Relaxed structures: K

In pure K, every K atom was replaced by Li or Ca. Each began in the structure of K, and the atoms and the lattice relaxed within its symmetry.

K (Fm-3m), relaxed in PBE (VASP):
{"group": "Fm-3m", "cell": {"a": 6.656}, "sites": [["K", "4a", 0, 0, 0]]}

K (Fm-3m), relaxed in LDA (Quantum ESPRESSO):
{"group": "Fm-3m", "cell": {"a": 6.276}, "sites": [["K", "4a", 0, 0, 0]]}

K (Fm-3m), relaxed in r2SCAN+rVV10 (VASP):
{"group": "Fm-3m", "cell": {"a": 6.69}, "sites": [["K", "4a", 0, 0, 0]]}

K (Fm-3m), relaxed in PBEsol (SIESTA):
{"group": "Fm-3m", "cell": {"a": 6.255}, "sites": [["K", "4a", 0, 0, 0]]}

Li (Fm-3m), relaxed in PBEsol (SIESTA):
{"group": "Fm-3m", "cell": {"a": 4.288}, "sites": [["Li", "4a", 0, 0, 0]]}

Ca (Fm-3m), relaxed in LDA (Quantum ESPRESSO):
{"group": "Fm-3m", "cell": {"a": 5.335}, "sites": [["Ca", "4a", 0, 0, 0]]}

Ca (Fm-3m), relaxed in r2SCAN+rVV10 (VASP):
{"group": "Fm-3m", "cell": {"a": 5.557}, "sites": [["Ca", "4a", 0, 0, 0]]}

Ca (Fm-3m), relaxed in PBEsol (SIESTA):
{"group": "Fm-3m", "cell": {"a": 5.407}, "sites": [["Ca", "4a", 0, 0, 0]]}
